Relaxed structures: TaS3

In TaS3, one S atom in 36 (site 6 of 9) was replaced by P or Se. All runs used one cell of 48 atoms, in which the atoms and the lattice relaxed.

TaS3 (P21/m), relaxed in PBE+D3(BJ):
{"group": "P2_1/m", "cell": {"a": 9.435, "b": 3.331, "c": 14.427, "beta": 107.64}, "sites": [["S", "2e", 0.0391, 0.75, 0.5953], ["S", "2e", 0.0871, 0.25, 0.9194], ["S", "2e", 0.0957, 0.75, 0.2728], ["S", "2e", 0.2587, 0.25, 0.0917], ["S", "2e", 0.2757, 0.25, 0.7503], ["S", "2e", 0.3292, 0.25, 0.5727], ["S", "2e", 0.3451, 0.25, 0.4298], ["S", "2e", 0.3749, 0.75, 0.9337], ["S", "2e", 0.4283, 0.25, 0.2377], ["Ta", "2e", 0.1096, 0.75, 0.7967], ["Ta", "2e", 0.1653, 0.75, 0.4595], ["Ta", "2e", 0.4672, 0.75, 0.1193]]}

P substituting for S (site 6 of 9) in TaS3 (P21/m), 1 in 36, relaxed in PBE+D3(BJ):
48
Lattice="0 -6.6831 0 9.4115 0 0.0206 -4.5837 3.3415 13.6279" pbc="T T T"
S 5.499 -5.832 1.006
S 5.499 -2.522 1.006
S 1.917 -5.861 1.052
S 1.917 -2.493 1.052
S 8.189 -0.835 1.146
S 8.19 -4.177 1.169
Ta 3.688 -4.177 1.645
Ta 3.727 -0.835 1.651
Ta 7.392 -5.845 2.86
Ta 7.392 -2.509 2.86
S 2.918 -5.857 3.27
S 2.918 -2.497 3.27
P 5.561 -4.177 3.456
S 5.622 -0.835 3.454
S -0.335 -4.177 3.712
S -0.34 -0.835 3.713
S 4.611 -4.177 5.446
S 7.227 -2.505 5.521
S 7.227 0.835 5.521
S 4.356 -0.835 5.768
S 1.324 -2.51 5.885
S 1.324 0.84 5.885
Ta -0.504 -4.177 6.27
Ta -0.506 -0.835 6.272
Ta 5.342 -2.563 7.284
Ta 5.342 0.892 7.284
S 0.515 -2.506 7.838
S 3.596 -0.835 7.772
S 0.515 0.835 7.838
S 3.637 -4.177 7.915
S -2.338 -4.177 8.079
S -2.389 -0.835 8.071
S 5.22 -2.508 9.913
S 5.22 0.838 9.913
S -0.804 -2.507 10.225
S -0.804 0.836 10.225
S 1.861 -0.835 10.437
S 1.81 2.506 10.43
Ta -2.557 -0.835 10.822
Ta -2.565 2.506 10.822
Ta 1.038 -2.514 12.057
Ta 1.038 0.843 12.057
S -3.415 -2.506 12.501
S -3.415 0.836 12.501
S 2.834 -0.835 12.6
S 2.838 2.506 12.649
S -0.731 -0.835 12.714
S -0.731 2.506 12.73

Se substituting for S (site 6 of 9) in TaS3 (P21/m), 1 in 36, relaxed in PBE+D3(BJ):
48
Lattice="0 -6.6683 0 9.4404 0 0.0929 -4.4928 3.3341 13.7649" pbc="T T T"
S 5.586 -5.827 0.973
S 5.586 -2.508 0.973
S 2.001 -5.848 1.232
S 8.252 -4.168 1.206
S 2.001 -2.487 1.232
S 8.261 -0.834 1.189
Ta 3.814 -4.168 1.645
Ta 3.857 -0.834 1.665
Ta 7.524 -5.855 2.879
Ta 7.524 -2.481 2.879
S 2.94 -5.841 3.274
S 2.94 -2.495 3.274
S 5.727 -0.834 3.488
Se 5.647 -4.168 3.58
S -0.317 -4.168 3.773
S -0.301 -0.834 3.777
S 7.262 -2.498 5.672
S 7.262 0.831 5.672
S 1.338 -2.502 5.948
S 1.338 0.835 5.948
S 4.382 -4.168 5.995
S 4.43 -0.834 5.958
Ta -0.494 -4.168 6.339
Ta -0.492 -0.834 6.343
Ta 5.46 -2.502 7.532
Ta 5.46 0.835 7.532
S 0.549 -2.502 7.906
S 3.629 -0.834 7.913
S 0.549 0.835 7.906
S 3.64 -4.168 7.986
S -2.293 -4.168 8.198
S -2.293 -0.834 8.199
S 5.286 -2.497 10.097
S 5.286 0.83 10.097
S -0.755 -2.501 10.351
S -0.755 0.834 10.351
S 1.985 -0.834 10.564
S 1.971 2.501 10.565
Ta -2.529 -0.834 10.969
Ta -2.531 2.501 10.968
Ta 1.067 -2.499 12.179
Ta 1.067 0.832 12.179
S -3.309 -2.502 12.647
S 2.912 -0.834 12.577
S -3.309 0.835 12.647
S 2.911 2.501 12.561
S -0.665 -0.834 12.87
S -0.657 2.501 12.88
